Relaxed structures: Al4P3As

One point defect at a time was put into Al4P3As: As-on-Al antisite (site 1 of 4); As interstitial. The perfect cell has 48 atoms. Its lattice was held, and the atoms relaxed.

Al4P3As (Cm), relaxed in r2SCAN (VASP):
{"group": "Cm", "cell": {"a": 12.95, "b": 3.905, "c": 6.763, "beta": 100.03}, "sites": [["Al", "2a", 0.0048, 0, 0.0014], ["Al", "2a", 0.2474, 0, 0.7422], ["Al", "2a", 0.249, 0.5, 0.2565], ["Al", "2a", 0.4988, 0, 0.4999], ["As", "2a", 0.313, 0.5, 0.938], ["P", "2a", 0.0614, 0, 0.6847], ["P", "2a", 0.0632, 0.5, 0.1902], ["P", "2a", 0.3124, 0, 0.437]]}

A neutral As-on-Al antisite (site 1 of 4) in Al4P3As (Cm), 48-atom cell, relaxed in r2SCAN (VASP):
48
Lattice="-5.2972 5.8579 -6.6594 5.2972 5.8579 6.6594 7.6524 5.8579 -6.66" pbc="T T T"
Al 1.732 9.749 -9.953
P 2.337 11.716 -8.756
P 2.339 7.795 -8.75
Al 4.681 7.832 -8.392
Al 4.675 11.716 -8.376
As -1.177 7.804 -7.07
As 5.304 9.766 -7.074
As 5.304 13.666 -7.074
Al 1.236 7.793 -6.651
As -5.215 5.858 -6.648
Al 1.239 11.716 -6.649
P 1.761 5.858 -5.372
P 1.778 9.749 -5.42
P 8.261 11.716 -5.405
P 8.258 7.924 -5.306
P 8.258 15.508 -5.306
Al 4.098 9.763 -4.955
Al 4.098 13.668 -4.955
Al 4.081 5.858 -4.916
Al -2.366 7.818 -4.941
P 4.73 11.716 -3.765
P 4.699 3.9 -3.741
P -1.776 5.858 -3.746
P 4.699 7.816 -3.741
Al 0.587 9.748 -3.366
Al 0.563 5.858 -3.316
Al 7.029 7.825 -3.294
Al 7.064 11.716 -3.349
P 1.241 11.716 -2.259
P 1.163 3.901 -2.099
P 1.163 7.815 -2.099
P 7.636 9.779 -2.09
Al 3.5 3.902 -1.709
Al 3.5 7.814 -1.709
Al 9.978 9.742 -1.732
Al 3.532 11.716 -1.737
As 4.129 5.858 -0.416
As 4.12 9.769 -0.411
As 10.501 11.716 -0.419
Al 0.058 3.922 0.006
Al 0.058 7.794 0.006
Al 6.533 9.781 0.009
P 7.075 7.825 1.239
Al 2.93 5.858 1.703
Al 2.931 9.755 1.718
P 3.545 3.911 2.911
P 3.545 7.805 2.911
Al 5.885 7.826 3.294

A neutral As-on-Al antisite (site 1 of 4) in Al4P3As (Cm), 48-atom cell, relaxed in PBE (GPAW):
48
Lattice="-5.339 5.9044 -6.7118 5.339 5.9044 6.7118 7.713 5.9044 -6.7127" pbc="T T T"
Al 1.745 9.826 -10.033
P 2.355 7.857 -8.821
P 2.355 11.809 -8.828
Al 4.714 7.895 -8.463
Al 4.711 11.809 -8.446
As -1.185 7.867 -7.125
As 5.347 9.843 -7.129
As 5.347 13.775 -7.129
As -5.255 5.904 -6.7
Al 1.251 7.856 -6.702
Al 1.254 11.809 -6.701
P 1.792 9.827 -5.46
P 1.773 5.904 -5.413
P 8.326 11.809 -5.446
P 8.325 7.984 -5.349
P 8.325 15.633 -5.349
Al 4.108 5.904 -4.953
Al -2.385 7.881 -4.976
Al 4.128 9.841 -4.991
Al 4.128 13.777 -4.991
P 4.737 3.931 -3.772
P -1.789 5.904 -3.775
P 4.737 7.878 -3.772
P 4.767 11.809 -3.796
Al 0.592 9.826 -3.391
Al 7.119 11.809 -3.375
Al 0.566 5.904 -3.341
Al 7.084 7.887 -3.321
P 1.247 11.809 -2.268
P 1.172 3.932 -2.117
P 1.172 7.877 -2.117
P 7.694 9.856 -2.11
Al 10.053 9.819 -1.751
Al 3.56 11.809 -1.754
Al 3.527 3.933 -1.727
Al 3.527 7.875 -1.727
As 4.162 5.904 -0.419
As 4.154 9.846 -0.414
As 10.581 11.809 -0.425
Al 0.064 3.953 0.007
Al 0.064 7.855 0.007
Al 6.59 9.858 0.009
P 7.131 7.886 1.251
Al 2.951 5.904 1.719
Al 2.954 9.832 1.736
P 3.574 3.943 2.933
P 3.574 7.866 2.933
Al 5.931 7.887 3.321

A neutral As interstitial in Al4P3As (Cm), 48-atom cell, relaxed in r2SCAN (VASP):
49
Lattice="-5.2972 5.8579 -6.6594 5.2972 5.8579 6.6594 7.6524 5.8579 -6.66" pbc="T T T"
Al 2.38 11.737 -13.285
Al 1.722 9.808 -9.879
P 2.387 11.772 -8.758
P 2.322 7.814 -8.718
Al 4.661 7.827 -8.361
Al 4.727 11.726 -8.355
As -1.162 7.806 -7.064
As 5.304 9.772 -7.058
As 5.233 13.697 -7.018
Al 1.274 11.765 -6.697
Al 1.237 7.803 -6.619
Al 7.48 13.729 -6.126
P 1.782 5.762 -5.499
P 1.784 9.838 -5.494
P 8.289 7.835 -5.438
P 8.137 11.637 -5.159
P 8.225 15.74 -5.243
Al 4.086 5.83 -4.962
Al -2.351 7.814 -4.955
Al 4.09 9.765 -4.94
Al 4.04 13.668 -4.896
P 4.789 7.788 -3.81
P 4.697 3.906 -3.72
P -1.731 5.879 -3.734
P 4.67 11.707 -3.71
Al 0.5 10.006 -3.498
Al 0.623 5.787 -3.436
Al 7.108 7.804 -3.395
Al 6.976 11.653 -3.148
P 1.484 8 -3.034
P 1.15 3.849 -2.127
P 7.629 9.681 -2.054
P 1.14 11.725 -2.052
Al 3.585 7.816 -1.794
Al 3.48 3.891 -1.704
Al 9.968 9.785 -1.698
Al 3.478 11.71 -1.69
As 1.2 6.913 -1.097
As 4.135 5.851 -0.401
As 4.074 9.741 -0.409
As 10.587 11.731 -0.411
Al 0.057 3.944 0.007
Al 6.5 9.672 -0.003
P 7.024 7.784 1.317
Al 2.843 5.889 1.716
Al 2.916 9.775 1.744
P 3.472 3.938 2.9
P 3.495 7.813 2.925
Al 5.831 7.775 3.359

A neutral As interstitial in Al4P3As (Cm), 48-atom cell, relaxed in PBE (GPAW):
49
Lattice="-5.339 5.9044 -6.7118 5.339 5.9044 6.7118 7.713 5.9044 -6.7127" pbc="T T T"
Al 1.732 9.888 -9.956
P 2.337 7.88 -8.787
P 2.406 11.865 -8.825
Al 4.694 7.891 -8.431
Al 4.763 11.818 -8.425
As -1.173 7.876 -7.124
As 5.342 9.85 -7.11
As 5.276 13.809 -7.078
Al -5.311 5.932 -6.677
Al 1.249 7.867 -6.668
Al 1.293 11.853 -6.741
Al 7.548 13.846 -6.18
P 1.796 5.806 -5.55
P 8.355 7.904 -5.485
P 1.794 9.908 -5.519
P 8.289 15.873 -5.281
P 8.196 11.734 -5.196
Al 4.113 5.878 -4.997
Al -2.373 7.879 -4.995
Al 4.116 9.843 -4.971
Al 4.074 13.78 -4.935
P 4.733 3.94 -3.75
P -1.752 5.926 -3.769
P 4.835 7.851 -3.846
P 4.705 11.803 -3.741
Al 0.617 5.825 -3.484
Al 0.5 10.06 -3.505
Al 7.169 7.865 -3.427
Al 7.025 11.749 -3.168
P 1.51 8.032 -3.055
P 1.15 3.886 -2.148
P 7.688 9.757 -2.076
P 1.147 11.814 -2.069
Al 3.63 7.889 -1.817
Al 3.501 3.931 -1.724
Al 10.043 9.867 -1.718
Al 3.503 11.809 -1.709
As 1.243 6.917 -1.073
As 4.17 5.904 -0.405
As 4.11 9.826 -0.41
As 10.668 11.827 -0.413
Al 0.059 3.986 0.005
Al 6.558 9.743 -0.007
P 7.082 7.845 1.33
Al 2.86 5.941 1.728
Al 2.935 9.851 1.759
P 3.496 3.971 2.92
P 3.522 7.875 2.947
Al 5.875 7.833 3.385
